Relaxed structures: Cu2HgSiTe4

In Cu2HgSiTe4, every Hg atom was replaced by Zn or Cd. Each began in the structure of Cu2HgSiTe4, and the atoms and the lattice relaxed within its symmetry.

Cu2ZnSiTe4 (I-42m), relaxed in PBE (Quantum ESPRESSO):
{"group": "I-42m", "cell": {"a": 6.047, "c": 12.009}, "sites": [["Cu", "4d", 0, 0.5, 0.25], ["Si", "2b", 0, 0, 0.5], ["Te", "8i", 0.2414, 0.2414, 0.3703], ["Zn", "2a", 0, 0, 0]]}
